Relaxed structures: Ta2NbGe3Si3

Films of Ta2NbGe3Si3 with (001) faces were cut to different thicknesses. Each has the bulk's composition, and bare surfaces. Indices refer to the conventional cell of the ordered crystal (C2). On the hexagonal axes of the simpler crystal in which Nb and Ta aren't told apart, (001) is of the type {0001}. The in-plane lattice was held at the bulk's, and all atoms relaxed.

Ta2NbGe3Si3 (C2), relaxed in PBE (Quantum ESPRESSO):
{"group": "C2", "cell": {"a": 4.904, "b": 8.495, "c": 6.702, "beta": 90.0}, "sites": [["Ge", "2b", 0, 0.8291, 0.5], ["Ge", "4c", 0.2439, 0.5862, 0.8329], ["Nb", "2b", 0, 0.1691, 0.5], ["Si", "2b", 0, 0.5051, 0.5], ["Si", "4c", 0.242, 0.7467, 0.1671], ["Ta", "4c", 0.246, 0.4154, 0.1654]]}

The (001) surface of Ta2NbGe3Si3 (C2), 6.7 Å film, relaxed in PBE (Quantum ESPRESSO):
9
Lattice="4.9035 0 0 -2.4518 4.2476 0 0 0 17.4863" pbc="T T F"
Ge 1.414 3.598 6.318
Si -1.229 2.133 6.446
Ta 1.363 0.765 6.62
Ge 0 1.42 8.743
Nb 2.452 2.7 8.743
Si 0 4.125 8.743
Ta 3.54 0.765 10.866
Si 1.229 2.133 11.041
Ge -1.414 3.598 11.168

The (001) surface of Ta2NbGe3Si3 (C2), 13.4 Å film, relaxed in PBE (Quantum ESPRESSO):
18
Lattice="4.9035 0 0 -2.4518 4.2476 0 0 0 24.1915" pbc="T T F"
Ge 1.398 3.548 6.252
Si 3.613 2.159 6.419
Ta 1.328 0.726 6.596
Ge -0.007 1.451 8.683
Si 0.045 4.159 8.691
Nb 2.441 2.78 8.772
Ta 3.645 0.732 10.976
Si 1.176 2.14 10.968
Ge -1.199 3.542 10.96
Ta 1.259 0.732 13.216
Si -1.176 2.14 13.224
Ge 1.199 3.542 13.231
Nb 2.462 2.78 15.419
Ge 0.007 1.451 15.508
Si -0.044 4.159 15.501
Ta 3.576 0.726 17.595
Si 1.291 2.159 17.773
Ge -1.397 3.548 17.939

The (001) surface of Ta2NbGe3Si3 (C2), 20.1 Å film, relaxed in PBE (Quantum ESPRESSO):
27
Lattice="4.9035 0 0 -2.4518 4.2476 0 0 0 30.8968" pbc="T T F"
Ge 1.387 3.544 6.252
Si 3.596 2.155 6.417
Ta 1.317 0.716 6.599
Ge -0.011 1.455 8.679
Si 0.048 4.16 8.686
Nb 2.44 2.787 8.777
Ge -1.189 3.544 10.949
Ta 3.653 0.728 10.978
Si 1.173 2.128 10.958
Ta 1.247 0.72 13.211
Si -1.19 2.161 13.204
Ge 1.199 3.517 13.204
Ge 0 1.465 15.448
Nb 2.452 2.817 15.448
Si 0 4.205 15.448
Ta 3.657 0.72 17.686
Si 1.19 2.161 17.692
Ge -1.199 3.517 17.692
Ta 1.25 0.728 19.919
Si -1.173 2.128 19.938
Ge 1.19 3.544 19.948
Nb 2.463 2.787 22.12
Ge 0.011 1.455 22.217
Si -0.048 4.16 22.211
Ta 3.587 0.716 24.298
Si 1.308 2.155 24.479
Ge -1.387 3.544 24.645
